Relaxed structures: Zn4SSeTe2

In Zn4SSeTe2, every Zn atom was replaced by Mg, Mn or Hg. Each began in the structure of Zn4SSeTe2, and the atoms and the lattice relaxed within its symmetry.

Mn4SSeTe2 (R3m), spin-polarized, relaxed in PBEsol (Quantum ESPRESSO):
{"group": "R3m", "cell": {"a": 4.153, "c": 41.828}, "sites": [["Mn", "3a", 0, 0, 0.2535], ["Mn", "3a", 0, 0, 0.5087], ["Mn", "3a", 0, 0, 0.7499], ["Mn", "3a", 0, 0, 0.9897], ["S", "3a", 0, 0, 0.3106], ["Se", "3a", 0, 0, 0.5678], ["Te", "3a", 0, 0, 0.0557], ["Te", "3a", 0, 0, 0.814]]}

Mn4SSeTe2 (R3m), spin-polarized, relaxed in r2SCAN (our DFT code):
{"group": "R3m", "cell": {"a": 4.286, "c": 42.344}, "sites": [["Mn", "3a", 0, 0, 0.2527], ["Mn", "3a", 0, 0, 0.5074], ["Mn", "3a", 0, 0, 0.7496], ["Mn", "3a", 0, 0, 0.9913], ["S", "3a", 0, 0, 0.3103], ["Se", "3a", 0, 0, 0.5677], ["Te", "3a", 0, 0, 0.0566], ["Te", "3a", 0, 0, 0.8144]]}

Mn4SSeTe2 (R3m), held on the lattice of Zn4SSeTe2, spin-polarized, relaxed in PBEsol (Quantum ESPRESSO):
{"group": "R3m", "cell": {"a": 4.095, "c": 40.077}, "sites": [["Mn", "3a", 0, 0, 0.2536], ["Mn", "3a", 0, 0, 0.5092], ["Mn", "3a", 0, 0, 0.7492], ["Mn", "3a", 0, 0, 0.9874], ["S", "3a", 0, 0, 0.312], ["Se", "3a", 0, 0, 0.5693], ["Te", "3a", 0, 0, 0.0549], ["Te", "3a", 0, 0, 0.8143]]}

Mn4SSeTe2 (R3m), held on the lattice of Zn4SSeTe2, spin-polarized, relaxed in r2SCAN (our DFT code):
{"group": "R3m", "cell": {"a": 4.126, "c": 40.34}, "sites": [["Mn", "3a", 0, 0, 0.253], ["Mn", "3a", 0, 0, 0.5083], ["Mn", "3a", 0, 0, 0.7493], ["Mn", "3a", 0, 0, 0.9891], ["S", "3a", 0, 0, 0.3117], ["Se", "3a", 0, 0, 0.569], ["Te", "3a", 0, 0, 0.0554], ["Te", "3a", 0, 0, 0.8143]]}
